Relaxed structures: In5PSb4

In In5PSb4, every In atom was replaced by Al or Ga. Each began in the structure of In5PSb4, and the atoms and the lattice relaxed within its symmetry.

In5PSb4 (R3m), relaxed in PBE+D3 (CP2K):
{"group": "R3m", "cell": {"a": 4.573, "c": 55.997}, "sites": [["In", "3a", 0, 0, 0.0044], ["In", "3a", 0, 0, 0.1999], ["In", "3a", 0, 0, 0.3956], ["In", "3a", 0, 0, 0.6021], ["In", "3a", 0, 0, 0.7978], ["P", "3a", 0, 0, 0.3496], ["Sb", "3a", 0, 0, 0.1491], ["Sb", "3a", 0, 0, 0.5512], ["Sb", "3a", 0, 0, 0.747], ["Sb", "3a", 0, 0, 0.9532]]}

Al5PSb4 (R3m), relaxed in PBE+D3 (CP2K):
{"group": "R3m", "cell": {"a": 4.281, "c": 52.486}, "sites": [["Al", "3a", 0, 0, 0.0046], ["Al", "3a", 0, 0, 0.1999], ["Al", "3a", 0, 0, 0.3952], ["Al", "3a", 0, 0, 0.6022], ["Al", "3a", 0, 0, 0.7976], ["P", "3a", 0, 0, 0.3499], ["Sb", "3a", 0, 0, 0.149], ["Sb", "3a", 0, 0, 0.5513], ["Sb", "3a", 0, 0, 0.7467], ["Sb", "3a", 0, 0, 0.9536]]}

Ga5PSb4 (R3m), relaxed in PBE+D3 (CP2K):
{"group": "R3m", "cell": {"a": 4.282, "c": 52.4}, "sites": [["Ga", "3a", 0, 0, 0.202], ["Ga", "3a", 0, 0, 0.3981], ["Ga", "3a", 0, 0, 0.6043], ["Ga", "3a", 0, 0, 0.8004], ["Ga", "3a", 0, 0, 0.9956], ["P", "3a", 0, 0, 0.6498], ["Sb", "3a", 0, 0, 0.0469], ["Sb", "3a", 0, 0, 0.2529], ["Sb", "3a", 0, 0, 0.4491], ["Sb", "3a", 0, 0, 0.851]]}

Ga5PSb4 (R3m), held on the lattice of In5PSb4, relaxed in PBE (VASP):
{"group": "R3m", "cell": {"a": 4.6, "c": 56.358}, "sites": [["Ga", "3a", 0, 0, 0.0044], ["Ga", "3a", 0, 0, 0.1999], ["Ga", "3a", 0, 0, 0.3957], ["Ga", "3a", 0, 0, 0.6021], ["Ga", "3a", 0, 0, 0.7977], ["P", "3a", 0, 0, 0.3514], ["Sb", "3a", 0, 0, 0.1487], ["Sb", "3a", 0, 0, 0.5507], ["Sb", "3a", 0, 0, 0.7468], ["Sb", "3a", 0, 0, 0.9527]]}

Ga5PSb4 (R3m), held on the lattice of In5PSb4, relaxed in PBE+D3 (CP2K):
{"group": "R3m", "cell": {"a": 4.573, "c": 55.998}, "sites": [["Ga", "3a", 0, 0, 0.0041], ["Ga", "3a", 0, 0, 0.1998], ["Ga", "3a", 0, 0, 0.3954], ["Ga", "3a", 0, 0, 0.6023], ["Ga", "3a", 0, 0, 0.798], ["P", "3a", 0, 0, 0.351], ["Sb", "3a", 0, 0, 0.1489], ["Sb", "3a", 0, 0, 0.5508], ["Sb", "3a", 0, 0, 0.7468], ["Sb", "3a", 0, 0, 0.9528]]}
